Relaxed structures: VGe3

The amount of Si in VGe3 was varied, by putting it in place of one Ge atom in cells of 32, 16 and 8 atoms. In each cell the atoms and the lattice relaxed.

VGe3 (Pm-3n), spin-polarized, relaxed in rSCAN (VASP):
{"group": "Pm-3n", "cell": {"a": 5.077}, "sites": [["Ge", "6c", 0, 0.5, 0.25], ["V", "2a", 0, 0, 0]]}

Si substituting for Ge in VGe3 (Pm-3n), 4.17% Si, spin-polarized, relaxed in PBEsol (GPAW):
{"group": "I-4m2", "cell": {"a": 10.02, "c": 9.987}, "sites": [["Ge", "2b", 0, 0, 0.5], ["Ge", "2c", 0, 0.5, 0.25], ["Ge", "2d", 0, 0.5, 0.75], ["Ge", "4e", 0, 0, 0.2463], ["Ge", "4f", 0, 0.5, 0.5002], ["Ge", "16j", 0.1246, 0.2491, 0.1245], ["Ge", "16j", 0.1252, 0.2505, 0.6254], ["Si", "2a", 0, 0, 0], ["V", "8i", 0, 0.2452, 0.8766], ["V", "8i", 0, 0.2497, 0.3748]]}

Si substituting for Ge in VGe3 (Pm-3n), 8.33% Si, spin-polarized, relaxed in PBEsol (GPAW):
{"group": "I-42m", "cell": {"a": 7.081, "c": 9.94}, "sites": [["Ge", "2b", 0, 0, 0.5], ["Ge", "4e", 0, 0, 0.2466], ["Ge", "16j", 0.1242, 0.3738, 0.8751], ["Si", "2a", 0, 0, 0], ["V", "8i", 0.2457, 0.2457, 0.1235]]}

Si substituting for Ge in VGe3 (Pm-3n), 16.7% Si, spin-polarized, relaxed in PBEsol (GPAW):
{"group": "P-4m2", "cell": {"a": 4.998, "c": 4.92}, "sites": [["Ge", "1d", 0, 0, 0.5], ["Ge", "4k", 0.2493, 0.5, 0.75], ["Si", "1a", 0, 0, 0], ["V", "2g", 0, 0.5, 0.2443]]}

Si substituting for Ge in VGe3 (Pm-3n), 16.7% Si, spin-polarized, relaxed in PBE (VASP):
{"group": "P-4m2", "cell": {"a": 5.087, "c": 4.996}, "sites": [["Ge", "1d", 0, 0, 0.5], ["Ge", "4k", 0.2492, 0.5, 0.7501], ["Si", "1a", 0, 0, 0], ["V", "2g", 0, 0.5, 0.2435]]}

Si substituting for Ge in VGe3 (Pm-3n), 16.7% Si, spin-polarized, relaxed in rSCAN (VASP):
{"group": "P-4m2", "cell": {"a": 5.051, "c": 4.964}, "sites": [["Ge", "1d", 0, 0, 0.5], ["Ge", "4k", 0.2493, 0.5, 0.7498], ["Si", "1a", 0, 0, 0], ["V", "2g", 0, 0.5, 0.2437]]}
